Relaxed structures: CdSnO3

In CdSnO3, one Sn atom in 8 was replaced by Y, Er or Lu. All runs used one cell of 40 atoms, in which the atoms and the lattice relaxed.

CdSnO3 (R-3), relaxed in PBEsol:
{"group": "R-3", "cell": {"a": 5.482, "c": 14.955}, "sites": [["Cd", "6c", 0, 0, 0.1335], ["O", "18f", 0.0212, 0.3845, 0.9228], ["Sn", "6c", 0, 0, 0.3462]]}

Y substituting for Sn in CdSnO3 (R-3), 1 in 8, spin-polarized, relaxed in PBEsol:
{"group": "R3", "cell": {"a": 11.042, "c": 14.883}, "sites": [["Cd", "3a", 0, 0, 0.1319], ["Cd", "3a", 0, 0, 0.8576], ["Cd", "9b", 0.0045, 0.5018, 0.8675], ["Cd", "9b", 0.1661, 0.8314, 0.4675], ["O", "9b", 0.0103, 0.3186, 0.0772], ["O", "9b", 0.0124, 0.819, 0.0797], ["O", "9b", 0.0154, 0.8544, 0.7443], ["O", "9b", 0.0232, 0.6764, 0.5919], ["O", "9b", 0.0321, 0.1975, 0.5837], ["O", "9b", 0.1565, 0.0179, 0.2562], ["O", "9b", 0.1587, 0.4844, 0.5928], ["O", "9b", 0.1764, 0.1504, 0.4118], ["Sn", "3a", 0, 0, 0.3464], ["Sn", "9b", 0, 0.5, 0.6548], ["Sn", "9b", 0.1683, 0.8314, 0.6808], ["Y", "3a", 0, 0, 0.6391]]}

Y substituting for Sn in CdSnO3 (R-3), 1 in 8, spin-polarized, relaxed in r2SCAN:
{"group": "R3", "cell": {"a": 11.038, "c": 14.953}, "sites": [["Cd", "3a", 0, 0, 0.1325], ["Cd", "3a", 0, 0, 0.8572], ["Cd", "9b", 0.0053, 0.5025, 0.8667], ["Cd", "9b", 0.1664, 0.8317, 0.4678], ["O", "9b", 0.0103, 0.318, 0.0764], ["O", "9b", 0.0118, 0.8184, 0.0789], ["O", "9b", 0.0173, 0.8545, 0.7444], ["O", "9b", 0.0236, 0.6762, 0.5926], ["O", "9b", 0.0318, 0.1982, 0.5845], ["O", "9b", 0.1571, 0.0188, 0.2569], ["O", "9b", 0.1582, 0.4849, 0.5935], ["O", "9b", 0.1758, 0.1499, 0.4111], ["Sn", "3a", 0, 0, 0.346], ["Sn", "9b", 0.1663, 0.8329, 0.9885], ["Sn", "9b", 0.1686, 0.3375, 0.6803], ["Y", "3a", 0, 0, 0.6393]]}

Y substituting for Sn in CdSnO3 (R-3), 1 in 8, spin-polarized, relaxed in HSE06:
{"group": "R3", "cell": {"a": 11.013, "c": 15.015}, "sites": [["Cd", "3a", 0, 0, 0.1315], ["Cd", "3a", 0, 0, 0.8562], ["Cd", "9b", 0.0013, 0.5013, 0.1336], ["Cd", "9b", 0.0056, 0.5018, 0.8669], ["O", "9b", 0.0099, 0.3174, 0.0752], ["O", "9b", 0.011, 0.8177, 0.0785], ["O", "9b", 0.0172, 0.8543, 0.745], ["O", "9b", 0.0222, 0.6761, 0.594], ["O", "9b", 0.0317, 0.1977, 0.5854], ["O", "9b", 0.1578, 0.0192, 0.2573], ["O", "9b", 0.1591, 0.4864, 0.5941], ["O", "9b", 0.1753, 0.1487, 0.4104], ["Sn", "3a", 0, 0, 0.345], ["Sn", "9b", 0.1658, 0.8324, 0.989], ["Sn", "9b", 0.1686, 0.3375, 0.6795], ["Y", "3a", 0, 0, 0.6402]]}

Er substituting for Sn in CdSnO3 (R-3), 1 in 8, spin-polarized, relaxed in PBEsol:
{"group": "R3", "cell": {"a": 11.011, "c": 14.936}, "sites": [["Cd", "3a", 0, 0, 0.1334], ["Cd", "3a", 0, 0, 0.8644], ["Cd", "9b", 0.0016, 0.5008, 0.8667], ["Cd", "9b", 0.1666, 0.8333, 0.4673], ["Er", "3a", 0, 0, 0.65], ["O", "9b", 0.0101, 0.3182, 0.077], ["O", "9b", 0.0123, 0.8198, 0.078], ["O", "9b", 0.0168, 0.8557, 0.7449], ["O", "9b", 0.0245, 0.6762, 0.5904], ["O", "9b", 0.0297, 0.1873, 0.5862], ["O", "9b", 0.154, 0.4783, 0.5903], ["O", "9b", 0.1558, 0.0154, 0.2563], ["O", "9b", 0.1771, 0.1509, 0.411], ["Sn", "3a", 0, 0, 0.3465], ["Sn", "9b", 0.1665, 0.3338, 0.9874], ["Sn", "9b", 0.168, 0.8313, 0.6798]]}

Er substituting for Sn in CdSnO3 (R-3), 1 in 8, spin-polarized, relaxed in r2SCAN:
{"group": "R3", "cell": {"a": 10.998, "c": 15.014}, "sites": [["Cd", "3a", 0, 0, 0.1342], ["Cd", "3a", 0, 0, 0.8646], ["Cd", "9b", 0.002, 0.5012, 0.8657], ["Cd", "9b", 0.1666, 0.3334, 0.4677], ["Er", "3a", 0, 0, 0.6511], ["O", "9b", 0.0099, 0.3177, 0.0762], ["O", "9b", 0.0116, 0.8191, 0.0771], ["O", "9b", 0.0181, 0.8563, 0.7445], ["O", "9b", 0.025, 0.6761, 0.5911], ["O", "9b", 0.029, 0.1859, 0.5872], ["O", "9b", 0.153, 0.4779, 0.591], ["O", "9b", 0.1564, 0.0161, 0.257], ["O", "9b", 0.1766, 0.1505, 0.4101], ["Sn", "3a", 0, 0, 0.3461], ["Sn", "9b", 0.1667, 0.3338, 0.9877], ["Sn", "9b", 0.1683, 0.8315, 0.6793]]}

Lu substituting for Sn in CdSnO3 (R-3), 1 in 8, spin-polarized, relaxed in PBEsol:
{"group": "R3", "cell": {"a": 11.019, "c": 14.894}, "sites": [["Cd", "3a", 0, 0, 0.1327], ["Cd", "3a", 0, 0, 0.8598], ["Cd", "9b", 0.0021, 0.5005, 0.8676], ["Cd", "9b", 0.1658, 0.8322, 0.4681], ["Lu", "3a", 0, 0, 0.6447], ["O", "9b", 0.0097, 0.3186, 0.0771], ["O", "9b", 0.0124, 0.8193, 0.079], ["O", "9b", 0.0141, 0.8542, 0.7438], ["O", "9b", 0.0237, 0.6758, 0.5909], ["O", "9b", 0.032, 0.1917, 0.5847], ["O", "9b", 0.1562, 0.0163, 0.2563], ["O", "9b", 0.1569, 0.4813, 0.5916], ["O", "9b", 0.177, 0.1507, 0.4114], ["Sn", "3a", 0, 0, 0.3465], ["Sn", "9b", 0, 0.4994, 0.6545], ["Sn", "9b", 0.1671, 0.8313, 0.6805]]}

Lu substituting for Sn in CdSnO3 (R-3), 1 in 8, spin-polarized, relaxed in r2SCAN:
{"group": "R3", "cell": {"a": 11.012, "c": 14.966}, "sites": [["Cd", "3a", 0, 0, 0.1335], ["Cd", "3a", 0, 0, 0.86], ["Cd", "9b", 0.0025, 0.501, 0.8667], ["Cd", "9b", 0.1661, 0.8323, 0.4686], ["Lu", "3a", 0, 0, 0.6459], ["O", "9b", 0.0096, 0.318, 0.0763], ["O", "9b", 0.012, 0.8189, 0.078], ["O", "9b", 0.0159, 0.8541, 0.7437], ["O", "9b", 0.0241, 0.6753, 0.5915], ["O", "9b", 0.0319, 0.1916, 0.5856], ["O", "9b", 0.156, 0.481, 0.5922], ["O", "9b", 0.1566, 0.017, 0.257], ["O", "9b", 0.1764, 0.1503, 0.4106], ["Sn", "3a", 0, 0, 0.3462], ["Sn", "9b", 0.1663, 0.3334, 0.9881], ["Sn", "9b", 0.1676, 0.8312, 0.68]]}
